Relaxed structures: CdGa2S4

In CdGa2S4, every Cd atom was replaced by Zn or Hg. Each began in the structure of CdGa2S4, and the atoms and the lattice relaxed within its symmetry.

CdGa2S4 (I-4), relaxed in PBEsol (VASP):
{"group": "I-4", "cell": {"a": 5.517, "c": 10.182}, "sites": [["Cd", "2a", 0, 0, 0], ["Ga", "2b", 0, 0, 0.5], ["Ga", "2d", 0, 0.5, 0.75], ["S", "8g", 0.2284, 0.7661, 0.3623]]}

CdGa2S4 (I-4), relaxed in LDA (GPAW):
{"group": "I-4", "cell": {"a": 5.431, "c": 10.181}, "sites": [["Cd", "2a", 0, 0, 0], ["Ga", "2b", 0, 0, 0.5], ["Ga", "2d", 0, 0.5, 0.75], ["S", "8g", 0.2257, 0.7581, 0.3614]]}

ZnGa2S4 (I-4), relaxed in LDA (GPAW):
{"group": "I-4", "cell": {"a": 5.196, "c": 10.278}, "sites": [["Ga", "2b", 0, 0, 0.5], ["Ga", "2d", 0, 0.5, 0.75], ["S", "8g", 0.2349, 0.7368, 0.3673], ["Zn", "2a", 0, 0, 0]]}

HgGa2S4 (I-4), relaxed in PBEsol (VASP):
{"group": "I-4", "cell": {"a": 5.511, "c": 10.232}, "sites": [["Ga", "2b", 0, 0, 0.5], ["Ga", "2d", 0, 0.5, 0.75], ["Hg", "2a", 0, 0, 0], ["S", "8g", 0.2261, 0.7664, 0.3613]]}

HgGa2S4 (I-4), relaxed in LDA (GPAW):
{"group": "I-4", "cell": {"a": 5.443, "c": 10.204}, "sites": [["Ga", "2b", 0, 0, 0.5], ["Ga", "2d", 0, 0.5, 0.75], ["Hg", "2a", 0, 0, 0], ["S", "8g", 0.223, 0.7597, 0.36]]}

ZnGa2S4 (I-4), held on the lattice of CdGa2S4, relaxed in LDA (GPAW):
{"group": "I-4", "cell": {"a": 5.431, "c": 10.181}, "sites": [["Ga", "2b", 0, 0, 0.5], ["Ga", "2d", 0, 0.5, 0.75], ["S", "8g", 0.245, 0.7492, 0.3707], ["Zn", "2a", 0, 0, 0]]}
